Monoclinic Pd7Au5 from first principles

The starting structure is a calculated one from the Alexandria database (agm005538286).

Method
The geometry is from r2SCAN (our DFT code, 500 eV cutoff) under symmetry constraints. Values from PBEsol (our DFT code) and the machine-learned potential MACE-MPA-0 follow a separate relaxation.

Computing times, on virtual CPUs of a shared AMD EPYC server
Method | k-points | One run
r2SCAN (our DFT code) | 11×11×11 | 2.4 min on 6 CPUs
r2SCAN (VASP) | 11×11×11 | not given
PBEsol (our DFT code) | 11×11×11 | 1.9 min on 4 CPUs
r2SCAN+rVV10+SOC (our DFT code) | 11×11×11 | 3.3 min on 16 CPUs
MACE-MPA-0 | n/a | under 1 s on 1 CPU
One run is the wall time to compute the 12-atom cell from scratch, at fixed geometry with those k-points, plus any analysis of its bands, orbitals and charges, which differs between methods.

The density of states is a broadened average over interpolated bands, and can be 20% or more from the value at the Fermi level itself.

Properties
Property | r2SCAN | PBEsol | MACE-MPA-0
Formation energy (eV/atom) | −0.062 | −0.043 | −0.049
Volume per atom (Å³) | 16.02 | 15.57 | 16.60
Bulk modulus (GPa) | n/a | 191 | 145
Density of states within 0.4 eV of E_F (states/eV per atom) | 1.16 | 1.23 | n/a
Shear modulus (GPa) | n/a | 45 | 41
Debye temperature from elasticity (K) | n/a | 229 | 222
Highest phonon at Γ (cm⁻¹) | n/a | 201 | 172

It has no band gap in r2SCAN, and the states at the Fermi level are mainly Pd d.

Stability
At 0 K, PBEsol finds no imaginary vibration at the zone centre.

Structure
The crystal is monoclinic (C2/m). Its primitive cell in fractional coordinates:
a, b, c = 2.83, 7.443, 9.703 Å; α, β, γ = 74.29°, 98.39°, 100.96°
Pd 0 0 0
Pd 0.8622 0.4728 0.2517
Pd 0.1378 0.5272 0.7483
Pd 0.8341 0.1665 0.5017
Pd 0.1659 0.8335 0.4983
Pd 0.5281 0.8057 0.2504
Pd 0.4719 0.1943 0.7496
Au 0.5 0.5 0.5
Au 0.8049 0.8637 0.7461
Au 0.1951 0.1363 0.2539
Au 0.664 0.3313 0.9967
Au 0.336 0.6687 0.0033